Relaxed structures: ZrSnSe4

In strained ZrSnSe4, one Sn atom in 4 was replaced by Ga, In or Sb. All runs used one cell of 24 atoms, in which the atoms and the lattice normal to the strained plane relaxed.

ZrSnSe4 (P2/m), under -3% of biaxial strain in the (100) plane ({0001} on the underlying hexagonal axes), relaxed in PBE+D3(BJ) (GPAW):
{"group": "P2/m", "cell": {"a": 6.132, "b": 3.657, "c": 6.509, "beta": 91.38}, "sites": [["Se", "2m", 0.2691, 0, 0.6639], ["Se", "2n", 0.2654, 0.5, 0.1747], ["Sn", "1a", 0, 0, 0], ["Zr", "1f", 0, 0.5, 0.5]]}

Ga substituting for Sn in ZrSnSe4 (P2/m), under -3% of biaxial strain in the (100) plane ({0001} on the underlying hexagonal axes), 1 in 4, relaxed in PBE+D3(BJ) (GPAW):
{"group": "C2/m", "cell": {"a": 12.099, "b": 14.626, "c": 8.7, "beta": 131.63}, "sites": [["Ga", "2a", 0, 0, 0], ["Se", "4i", 0.1966, 0.5, 0.6687], ["Se", "4i", 0.1992, 0, 0.6656], ["Se", "8j", 0.0438, 0.3739, 0.8223], ["Se", "8j", 0.0467, 0.1189, 0.8333], ["Se", "8j", 0.1946, 0.2476, 0.6635], ["Sn", "2b", 0, 0.5, 0], ["Sn", "4g", 0, 0.2484, 0], ["Zr", "8j", 0.2458, 0.1243, 0.4879]]}

In substituting for Sn in ZrSnSe4 (P2/m), under -3% of biaxial strain in the (100) plane ({0001} on the underlying hexagonal axes), 1 in 4, relaxed in PBE+D3(BJ) (GPAW):
{"group": "C2/m", "cell": {"a": 12.208, "b": 14.626, "c": 8.773, "beta": 132.14}, "sites": [["In", "2a", 0, 0, 0], ["Se", "4i", 0.1881, 0.5, 0.6542], ["Se", "4i", 0.1971, 0, 0.6639], ["Se", "8j", 0.0425, 0.3745, 0.8232], ["Se", "8j", 0.0488, 0.1258, 0.8267], ["Se", "8j", 0.1974, 0.2493, 0.6648], ["Sn", "2b", 0, 0.5, 0], ["Sn", "4g", 0, 0.2492, 0], ["Zr", "8j", 0.2437, 0.1243, 0.4888]]}

Sb substituting for Sn in ZrSnSe4 (P2/m), under -3% of biaxial strain in the (100) plane ({0001} on the underlying hexagonal axes), 1 in 4, relaxed in PBE+D3(BJ) (GPAW):
{"group": "C2/m", "cell": {"a": 12.292, "b": 14.626, "c": 8.89, "beta": 132.93}, "sites": [["Sb", "2a", 0, 0, 0], ["Se", "4i", 0.1971, 0, 0.6645], ["Se", "4i", 0.1996, 0.5, 0.6627], ["Se", "8j", 0.0448, 0.1254, 0.8225], ["Se", "8j", 0.0461, 0.3748, 0.827], ["Se", "8j", 0.1974, 0.2513, 0.6632], ["Sn", "2b", 0, 0.5, 0], ["Sn", "4g", 0, 0.2496, 0], ["Zr", "8j", 0.25, 0.3746, 0.4962]]}
